Relaxed structures: GeBi2Te4

A uniaxial stress strained GeBi2Te4 along [1-100]. Positive strain is tensile. The atoms and the rest of the lattice relaxed, so that the only stress is the imposed one.

GeBi2Te4 (R-3m), -1.5% uniaxial strain along [1-100], relaxed in r2SCAN+rVV10 (our DFT code):
{"group": "C2/m", "cell": {"a": 7.393, "b": 4.349, "c": 14.313, "beta": 100.47}, "sites": [["Bi", "4i", 0.0774, 0.5, 0.7329], ["Ge", "2a", 0, 0, 0], ["Te", "4i", 0.1311, 0, 0.3917], ["Te", "4i", 0.2063, 0.5, 0.1178]]}

GeBi2Te4 (R-3m), -1.5% uniaxial strain along [1-100], relaxed in rVV10 (our DFT code):
{"group": "C2/m", "cell": {"a": 7.565, "b": 4.449, "c": 14.279, "beta": 100.7}, "sites": [["Bi", "4i", 0.0754, 0.5, 0.7271], ["Ge", "2a", 0, 0, 0], ["Te", "4i", 0.1336, 0, 0.3995], ["Te", "4i", 0.2074, 0.5, 0.1212]]}

GeBi2Te4 (R-3m), -0.75% uniaxial strain along [1-100], relaxed in r2SCAN+rVV10 (our DFT code):
{"group": "C2/m", "cell": {"a": 7.449, "b": 4.341, "c": 14.264, "beta": 100.3}, "sites": [["Bi", "4i", 0.0775, 0.5, 0.7328], ["Ge", "2a", 0, 0, 0], ["Te", "4i", 0.1308, 0, 0.3918], ["Te", "4i", 0.2062, 0.5, 0.1178]]}

GeBi2Te4 (R-3m), -0.75% uniaxial strain along [1-100], relaxed in rVV10 (our DFT code):
{"group": "C2/m", "cell": {"a": 7.622, "b": 4.441, "c": 14.229, "beta": 100.54}, "sites": [["Bi", "4i", 0.0755, 0.5, 0.727], ["Ge", "2a", 0, 0, 0], ["Te", "4i", 0.1334, 0, 0.3996], ["Te", "4i", 0.2073, 0.5, 0.1213]]}

GeBi2Te4 (R-3m), +0.75% uniaxial strain along [1-100], relaxed in r2SCAN+rVV10 (our DFT code):
{"group": "C2/m", "cell": {"a": 7.561, "b": 4.326, "c": 14.166, "beta": 100.01}, "sites": [["Bi", "4i", 0.0775, 0.5, 0.7325], ["Ge", "2a", 0, 0, 0], ["Te", "4i", 0.1307, 0, 0.392], ["Te", "4i", 0.2059, 0.5, 0.118]]}

GeBi2Te4 (R-3m), +0.75% uniaxial strain along [1-100], relaxed in rVV10 (our DFT code):
{"group": "C2/m", "cell": {"a": 7.737, "b": 4.427, "c": 14.131, "beta": 100.28}, "sites": [["Bi", "4i", 0.0757, 0.5, 0.7267], ["Ge", "2a", 0, 0, 0], ["Te", "4i", 0.1331, 0, 0.3998], ["Te", "4i", 0.207, 0.5, 0.1215]]}

GeBi2Te4 (R-3m), +1.5% uniaxial strain along [1-100], relaxed in r2SCAN+rVV10 (our DFT code):
{"group": "C2/m", "cell": {"a": 7.617, "b": 4.321, "c": 14.115, "beta": 99.89}, "sites": [["Bi", "4i", 0.0775, 0.5, 0.7324], ["Ge", "2a", 0, 0, 0], ["Te", "4i", 0.1306, 0, 0.3921], ["Te", "4i", 0.2057, 0.5, 0.1181]]}

GeBi2Te4 (R-3m), +1.5% uniaxial strain along [1-100], relaxed in rVV10 (our DFT code):
{"group": "C2/m", "cell": {"a": 7.794, "b": 4.421, "c": 14.08, "beta": 100.17}, "sites": [["Bi", "4i", 0.0758, 0.5, 0.7265], ["Ge", "2a", 0, 0, 0], ["Te", "4i", 0.1331, 0, 0.4], ["Te", "4i", 0.2068, 0.5, 0.1216]]}

GeBi2Te4 (R-3m), +1.5% uniaxial strain along [1-100], relaxed in LDA (CP2K):
{"group": "C2/m", "cell": {"a": 7.565, "b": 4.292, "c": 13.646, "beta": 100.18}, "sites": [["Bi", "4i", 0.0759, 0.5, 0.7272], ["Ge", "2a", 0, 0, 0], ["Te", "4i", 0.1339, 0, 0.4022], ["Te", "4i", 0.2064, 0.5, 0.1202]]}

GeBi2Te4 (R-3m), +1.5% uniaxial strain along [1-100], other dimensions held, relaxed in r2SCAN+rVV10 (our DFT code):
{"group": "C2/m", "cell": {"a": 7.618, "b": 4.333, "c": 14.219, "beta": 100.29}, "sites": [["Bi", "4i", 0.0754, 0.5, 0.7335], ["Ge", "2a", 0, 0, 0], ["Te", "4i", 0.1336, 0, 0.3902], ["Te", "4i", 0.2066, 0.5, 0.1177]]}

GeBi2Te4 (R-3m), +1.5% uniaxial strain along [1-100], other dimensions held, relaxed in rVV10 (our DFT code):
{"group": "C2/m", "cell": {"a": 7.795, "b": 4.434, "c": 14.185, "beta": 100.55}, "sites": [["Bi", "4i", 0.0743, 0.5, 0.7273], ["Ge", "2a", 0, 0, 0], ["Te", "4i", 0.1354, 0, 0.3985], ["Te", "4i", 0.2075, 0.5, 0.1213]]}
